Relaxed structures: Zn2AsBr

A uniaxial stress strained Zn2AsBr along [11-20]. Positive strain is tensile. Indices refer to the conventional cell of the ordered crystal (R3m). The atoms and the rest of the lattice relaxed, so that the only stress is the imposed one.

Zn2AsBr (R3m), +0.75% uniaxial strain along [11-20], relaxed in LDA:
{"group": "Cm", "cell": {"a": 6.983, "b": 4.08, "c": 7.003, "beta": 109.18}, "sites": [["As", "2a", 0.1333, 0.5, 0.9013], ["Br", "2a", 0.1242, 0, 0.3732], ["Zn", "2a", 0.0166, 0.5, 0.552], ["Zn", "2a", 0.4758, 0.5, 0.9235]]}

Zn2AsBr (R3m), +1.5% uniaxial strain along [11-20], relaxed in LDA:
{"group": "Cm", "cell": {"a": 6.956, "b": 4.11, "c": 6.983, "beta": 108.93}, "sites": [["As", "2a", 0.1339, 0.5, 0.9014], ["Br", "2a", 0.1238, 0, 0.3733], ["Zn", "2a", 0.0143, 0.5, 0.5516], ["Zn", "2a", 0.4781, 0.5, 0.9237]]}

Zn2AsBr (R3m), +2.25% uniaxial strain along [11-20], relaxed in LDA:
{"group": "Cm", "cell": {"a": 6.928, "b": 4.141, "c": 6.963, "beta": 108.62}, "sites": [["As", "2a", 0.1335, 0.5, 0.9014], ["Br", "2a", 0.1237, 0, 0.3733], ["Zn", "2a", 0.0132, 0.5, 0.5511], ["Zn", "2a", 0.4795, 0.5, 0.9242]]}

Zn2AsBr (R3m), +2.25% uniaxial strain along [11-20], other dimensions held, relaxed in LDA:
{"group": "Cm", "cell": {"a": 7.014, "b": 4.141, "c": 7.021, "beta": 109.45}, "sites": [["As", "2a", 0.1352, 0.5, 0.9011], ["Br", "2a", 0.1229, 0, 0.3746], ["Zn", "2a", 0.0129, 0.5, 0.5516], ["Zn", "2a", 0.479, 0.5, 0.9226]]}
